Monoclinic Ti4Fe2O from first principles

The starting structure is that of Ti6O (P-31m), with 1/3 of the Ti replaced by Fe in one ordered arrangement.

PBE: plane-wave DFT (VASP), gave the structure
PET-OMAD-S: machine-learned potential, relaxed for itself
r2SCAN: meta-GGA DFT (VASP), at the PBE geometry

Computing times, on virtual CPUs of a shared server
Method | k-points | One run
PBE (VASP) | 10×10×9 | 4.2 min on 8 CPUs
r2SCAN (VASP) | 10×10×9 | 7.2 min on 16 CPUs
PET-OMAD-S | n/a | under 1 s on 1 CPU
One run is the wall time to compute the 7-atom cell from scratch, at fixed geometry with those k-points, plus any analysis of its bands, orbitals and charges, which differs between methods.

The properties listed below are for a state without spin. Of similar compositions that were left so, about one in seven turned out to have a magnetic state that lies lower, so the missing moment may come from the set-up. The density of states is a broadened average over interpolated bands, and can be 20% or more from the value at the Fermi level itself. The k-mesh alone can make changes of about 3% in the density of states, so its trend here is hardly resolved.

data_Ti4Fe2O
_symmetry_space_group_name_H-M 'C2/m'
_symmetry_Int_Tables_number 12
_cell_length_a 4.455
_cell_length_b 9.395
_cell_length_c 4.453
_cell_angle_alpha 90
_cell_angle_beta 93.39
_cell_angle_gamma 90
loop_
_atom_site_label
_atom_site_fract_x
_atom_site_fract_y
_atom_site_fract_z
O1 0 0 0
Ti1 0.251 0.1509 0.2432
Fe1 0.2945 0 0.7004

Property | Method and value
Formation energy (eV/atom) | PBE gives −0.744
Volume per atom (Å³) | PBE gives 13.29, PET-OMAD-S gives 12.70
Bulk modulus (GPa) | PET-OMAD-S gives 166
Density of states at E_F (states/eV per atom) | PBE gives 0.93, r2SCAN gives 0.82
Highest phonon at Γ (cm⁻¹) | PET-OMAD-S gives 620

It has no band gap in PBE, and the states at the Fermi level are mainly Ti d and Fe d.

At 0 K, local-orbital PBE in the program SIESTA finds no imaginary vibration at the zone centre.